Relaxed structures from a DFT study of Mo on Ga's site in GaP (F-43m)

They can include metastable forms, forms that only their symmetry keeps from distorting, and reference structures, such as a clean host or a free molecule. Many lattices were held, and may come from another functional.

A supercell with the defect (31 Ga, 1 Mo and 32 P atoms, charge -1), relaxed in r2SCAN:
64
Lattice="0 10.9335 0 -10.9335 0 0 0 0 10.9335" pbc="T T T"
Ga -5.467 -0.001 0
Mo 0 0 0
Ga -8.204 2.729 0.013
Ga -5.467 5.466 0
Ga 0 5.466 -0.001
Ga -2.729 8.203 0.013
P -9.587 1.346 1.346
P -1.347 9.586 1.346
P -4.099 1.366 1.367
P -6.83 4.103 1.367
P -1.367 4.098 1.367
P -9.567 6.834 1.367
P -4.104 6.829 1.367
P -6.835 9.566 1.367
Ga -8.204 0.012 2.729
Ga -10.92 2.729 2.729
Ga -5.465 2.729 2.729
Ga -8.204 5.468 2.729
Ga -2.73 5.464 2.729
Ga -5.469 8.203 2.73
Ga -0.014 8.203 2.729
Ga -2.73 10.919 2.729
P -6.83 1.367 4.104
P -1.367 1.366 4.098
P -9.566 4.103 4.104
P -4.099 4.098 4.099
P -6.834 6.833 4.099
P -1.368 6.829 4.103
P -9.567 9.565 4.098
P -4.104 9.565 4.104
Ga -5.467 -0.001 5.466
Ga 0 -0.001 5.466
Ga -8.204 2.729 5.469
Ga -2.73 2.729 5.464
Ga -5.467 5.466 5.466
Ga 0 5.466 5.466
Ga -8.204 8.203 5.464
Ga -2.73 8.203 5.469
P -9.567 1.366 6.834
P -4.104 1.367 6.829
P -6.834 4.098 6.834
P -1.368 4.103 6.829
P -9.566 6.829 6.829
P -4.1 6.833 6.834
P -6.83 9.565 6.829
P -1.367 9.565 6.834
Ga -2.73 0.012 8.204
Ga -5.469 2.729 8.203
Ga -0.014 2.728 8.203
Ga -8.204 5.464 8.203
Ga -2.73 5.468 8.203
Ga -10.92 8.203 8.204
Ga -5.465 8.203 8.203
Ga -8.204 10.919 8.204
P -1.347 1.346 9.586
P -6.835 1.366 9.566
P -9.567 4.098 9.566
P -4.104 4.103 9.565
P -6.83 6.829 9.565
P -1.367 6.834 9.566
P -9.587 9.586 9.587
P -4.099 9.565 9.566
Ga -2.73 2.728 10.92
Ga -8.204 8.203 10.92

A supercell with the defect (107 Ga, 1 Mo and 108 P atoms, charge -1), relaxed in r2SCAN:
216
Lattice="0 16.4002 0 -16.4002 0 0 0 0 16.4002" pbc="T T T"
Ga -10.942 0 0
Ga -5.458 0 0
Ga -13.671 2.729 0.014
Ga -8.2 2.733 0
Ga -10.932 5.468 0.001
Ga -5.468 5.468 -0.001
Ga 0 5.458 0
Ga -13.668 8.2 0
Ga -8.2 8.2 -0.001
Ga -2.733 8.2 0
Ga -10.932 10.932 -0.001
Ga -5.469 10.931 0.001
Ga 0 10.942 0
Ga -8.2 13.668 0
Ga -2.73 13.67 0.013
Mo -0.002 16.398 0.003
P -15.054 1.346 1.343
P -9.568 1.366 1.366
P -4.097 1.368 1.367
P -12.294 4.106 1.368
P -6.833 4.1 1.367
P -1.367 4.098 1.367
P -15.034 6.832 1.366
P -9.565 6.835 1.367
P -4.1 6.833 1.367
P -12.3 9.567 1.367
P -6.836 9.565 1.367
P -1.366 9.568 1.366
P -15.032 12.303 1.367
P -9.567 12.3 1.367
P -4.106 12.294 1.367
P -12.302 15.033 1.367
P -6.832 15.034 1.366
P -1.352 15.049 1.352
Ga -13.672 0.016 2.726
Ga -8.2 0 2.733
Ga -16.385 2.729 2.726
Ga -10.935 2.733 2.734
Ga -5.461 2.728 2.728
Ga -13.667 5.465 2.734
Ga -8.2 5.466 2.733
Ga -2.728 5.461 2.728
Ga -10.934 8.201 2.733
Ga -5.466 8.199 2.732
Ga 0 8.2 2.733
Ga -13.672 10.939 2.728
Ga -8.201 10.934 2.732
Ga -2.733 10.935 2.733
Ga -10.939 13.672 2.728
Ga -5.465 13.667 2.733
Ga -0.013 13.67 2.73
Ga -2.73 16.388 2.73
P -12.295 1.366 4.106
P -6.833 1.367 4.1
P -1.367 1.368 4.097
P -15.034 4.105 4.106
P -9.566 4.101 4.101
P -4.099 4.099 4.099
P -12.3 6.834 4.101
P -6.833 6.833 4.1
P -1.367 6.833 4.1
P -15.033 9.567 4.1
P -9.567 9.567 4.1
P -4.1 9.566 4.1
P -12.302 12.301 4.099
P -6.834 12.3 4.1
P -1.367 12.294 4.106
P -15.032 15.033 4.097
P -9.567 15.033 4.1
P -4.106 15.033 4.106
Ga -10.932 0.001 5.468
Ga -5.469 -0.001 5.469
Ga 0 0 5.458
Ga -13.666 2.734 5.466
Ga -8.199 2.732 5.466
Ga -2.728 2.728 5.461
Ga -10.934 5.466 5.466
Ga -5.464 5.464 5.464
Ga 0.001 5.468 5.468
Ga -13.668 8.201 5.466
Ga -8.2 8.2 5.466
Ga -2.732 8.199 5.466
Ga -10.936 10.936 5.464
Ga -5.466 10.934 5.466
Ga -0.001 10.931 5.469
Ga -13.672 13.672 5.461
Ga -8.201 13.668 5.466
Ga -2.733 13.667 5.465
P -15.034 1.366 6.832
P -9.565 1.367 6.835
P -4.1 1.367 6.833
P -12.3 4.101 6.835
P -6.833 4.1 6.833
P -1.367 4.1 6.833
P -15.033 6.835 6.835
P -9.567 6.834 6.834
P -4.1 6.833 6.833
P -12.3 9.567 6.833
P -6.833 9.567 6.833
P -1.367 9.565 6.836
P -15.033 12.3 6.833
P -9.567 12.3 6.833
P -4.1 12.3 6.834
P -12.3 15.033 6.833
P -6.836 15.033 6.836
P -1.366 15.034 6.832
Ga -13.668 0 8.2
Ga -8.2 0.001 8.2
Ga -2.733 0 8.2
Ga -10.934 2.732 8.201
Ga -5.466 2.732 8.199
Ga 0 2.733 8.2
Ga -13.668 5.466 8.201
Ga -8.2 5.466 8.2
Ga -2.733 5.466 8.2
Ga -10.934 8.2 8.2
Ga -5.466 8.2 8.2
Ga 0.001 8.2 8.2
Ga -13.668 10.934 8.199
Ga -8.2 10.934 8.2
Ga -2.732 10.934 8.201
Ga -10.934 13.668 8.2
Ga -5.466 13.668 8.201
Ga 0 13.668 8.2
P -12.3 1.367 9.567
P -6.835 1.367 9.565
P -1.366 1.366 9.568
P -15.033 4.1 9.567
P -9.567 4.1 9.567
P -4.101 4.101 9.566
P -12.3 6.833 9.567
P -6.834 6.834 9.567
P -1.367 6.835 9.565
P -15.033 9.565 9.565
P -9.567 9.567 9.567
P -4.1 9.567 9.567
P -12.3 12.3 9.566
P -6.833 12.3 9.567
P -1.367 12.3 9.567
P -15.034 15.034 9.568
P -9.565 15.033 9.565
P -4.1 15.033 9.567
Ga -10.932 -0.001 10.932
Ga -5.468 0.001 10.932
Ga 0 0 10.942
Ga -13.672 2.728 10.939
Ga -8.201 2.732 10.934
Ga -2.734 2.733 10.935
Ga -10.936 5.464 10.936
Ga -5.466 5.466 10.934
Ga -0.001 5.468 10.932
Ga -13.668 8.199 10.934
Ga -8.2 8.2 10.934
Ga -2.733 8.201 10.934
Ga -10.934 10.934 10.934
Ga -5.464 10.936 10.936
Ga 0.001 10.932 10.932
Ga -13.667 13.666 10.935
Ga -8.2 13.668 10.934
Ga -2.728 13.672 10.939
P -15.033 1.367 12.302
P -9.567 1.367 12.3
P -4.106 1.366 12.295
P -12.302 4.099 12.302
P -6.835 4.101 12.3
P -1.368 4.106 12.294
P -15.033 6.833 12.3
P -9.567 6.833 12.3
P -4.101 6.834 12.3
P -12.3 9.566 12.3
P -6.833 9.567 12.3
P -1.367 9.567 12.3
P -15.034 12.294 12.295
P -9.566 12.3 12.3
P -4.099 12.301 12.302
P -12.294 15.032 12.294
P -6.833 15.033 12.3
P -1.367 15.033 12.302
Ga -8.2 0 13.668
Ga -2.726 0.016 13.672
Ga -10.939 2.728 13.672
Ga -5.466 2.734 13.666
Ga -0.014 2.729 13.671
Ga -13.672 5.461 13.672
Ga -8.201 5.466 13.668
Ga -2.734 5.465 13.667
Ga -10.934 8.199 13.668
Ga -5.466 8.201 13.668
Ga 0 8.2 13.668
Ga -13.666 10.934 13.666
Ga -8.199 10.934 13.668
Ga -2.728 10.939 13.672
Ga -16.385 13.674 13.672
Ga -10.935 13.666 13.667
Ga -5.461 13.672 13.672
Ga -13.671 16.386 13.671
P -12.302 1.367 15.033
P -6.832 1.366 15.034
P -15.033 4.098 15.033
P -9.567 4.1 15.033
P -4.106 4.105 15.034
P -12.3 6.833 15.033
P -6.835 6.835 15.033
P -1.366 6.832 15.034
P -15.034 9.568 15.034
P -9.565 9.565 15.033
P -4.1 9.567 15.033
P -12.295 12.294 15.034
P -6.833 12.3 15.033
P -1.367 12.303 15.032
P -9.568 15.034 15.034
P -4.097 15.033 15.032
P -1.343 1.346 15.054
P -15.054 15.057 15.054
Ga -2.726 2.729 16.385
Ga -13.672 13.674 16.385

A supercell with the defect (31 Ga, 1 Mo and 32 P atoms, charge -1), relaxed in HSE06 with r2SCAN's correction to the forces for the k-mesh:
64
Lattice="0 10.9251 0 -10.9251 0 0 0 0 10.9251" pbc="T T T"
Ga -5.463 -0.001 0.001
Ga -8.199 2.727 0.016
Ga -5.463 5.463 0.001
Ga -0.001 5.462 0
Ga -2.727 8.198 0.017
P -1.347 9.579 1.346
P -9.575 1.351 1.35
P -4.094 1.366 1.366
P -6.823 4.102 1.365
P -1.366 4.095 1.366
P -9.559 6.831 1.366
P -4.1 6.825 1.366
P -6.83 9.559 1.366
Ga -8.199 0.014 2.729
Ga -10.911 2.726 2.729
Ga -5.46 2.727 2.728
Ga -8.198 5.465 2.728
Ga -2.728 5.46 2.728
Ga -5.465 8.197 2.728
Ga -0.017 8.199 2.726
Ga -2.727 10.908 2.727
P -6.823 1.368 4.1
P -1.366 1.365 4.094
P -9.557 4.102 4.1
P -4.096 4.097 4.096
P -6.828 6.829 4.096
P -1.366 6.825 4.1
P -9.559 9.559 4.094
P -4.1 9.559 4.1
Ga -5.463 -0.001 5.463
Ga 0 -0.001 5.463
Ga -8.198 2.727 5.466
Ga -2.728 2.727 5.46
Ga -5.463 5.462 5.463
Ga -0.001 5.463 5.463
Ga -8.198 8.197 5.46
Ga -2.728 8.197 5.465
P -9.559 1.366 6.83
P -4.1 1.368 6.823
P -6.829 4.096 6.829
P -1.365 4.102 6.823
P -9.557 6.825 6.824
P -4.096 6.829 6.828
P -6.823 9.56 6.823
P -1.366 9.559 6.83
Ga -2.729 0.014 8.199
Ga -5.466 2.727 8.198
Ga -0.016 2.726 8.198
Ga -8.198 5.459 8.198
Ga -2.728 5.465 8.197
Ga -10.911 8.197 8.199
Ga -5.46 8.197 8.198
Ga -8.199 10.909 8.199
P -6.83 1.366 9.559
P -1.35 1.351 9.575
P -9.559 4.095 9.559
P -4.1 4.102 9.557
P -6.824 6.825 9.557
P -1.366 6.831 9.559
P -9.575 9.575 9.575
P -4.094 9.559 9.559
Mo -10.924 0.002 10.924
Ga -2.729 2.726 10.911
Ga -8.199 8.197 10.911

A supercell with the defect (31 Ga, 1 Mo and 32 P atoms, charge -1), relaxed in PBEsol with r2SCAN's correction to the forces for the k-mesh:
64
Lattice="0 10.9486 0 -10.9486 0 0 0 0 10.9486" pbc="T T T"
Ga -5.475 0 0
Ga -8.218 2.731 0.013
Ga -5.476 5.473 0.002
Ga 0 5.474 0
Ga -2.732 8.216 0.01
Mo -0.004 10.945 0.004
P -9.614 1.335 1.332
P -1.338 9.611 1.338
P -4.104 1.37 1.367
P -6.84 4.108 1.371
P -1.367 4.105 1.367
P -9.578 6.845 1.367
P -4.107 6.842 1.369
P -6.843 9.581 1.367
Ga -8.218 0.012 2.729
Ga -10.936 2.731 2.729
Ga -5.473 2.732 2.735
Ga -8.217 5.476 2.735
Ga -2.734 5.471 2.734
Ga -5.478 8.215 2.734
Ga -0.01 8.216 2.732
Ga -2.732 10.939 2.732
P -6.84 1.369 4.108
P -1.367 1.37 4.103
P -9.58 4.109 4.108
P -4.104 4.105 4.104
P -6.843 6.844 4.104
P -1.369 6.841 4.107
P -9.578 9.582 4.103
P -4.107 9.58 4.107
Ga 0 0 5.475
Ga -8.215 2.733 5.478
Ga -2.735 2.732 5.472
Ga -5.475 5.474 5.475
Ga -0.002 5.473 5.476
Ga -8.217 8.214 5.473
Ga -2.734 8.215 5.478
Ga -5.476 10.947 5.476
P -9.579 1.369 6.844
P -4.108 1.369 6.84
P -6.843 4.106 6.843
P -1.371 4.108 6.84
P -9.579 6.84 6.84
P -4.104 6.844 6.843
P -6.841 9.578 6.841
P -1.367 9.581 6.843
Ga -2.729 0.012 8.218
Ga -5.478 2.733 8.215
Ga -0.013 2.731 8.218
Ga -8.215 5.471 8.215
Ga -2.735 5.476 8.217
Ga -10.936 8.219 8.218
Ga -5.473 8.214 8.217
Ga -8.218 10.936 8.218
P -1.332 1.335 9.614
P -6.844 1.369 9.579
P -9.579 4.105 9.579
P -4.108 4.109 9.58
P -6.84 6.84 9.58
P -1.367 6.845 9.578
P -9.614 9.616 9.614
P -4.104 9.582 9.578
Ga -2.729 2.731 10.936
Ga -8.218 8.219 10.936
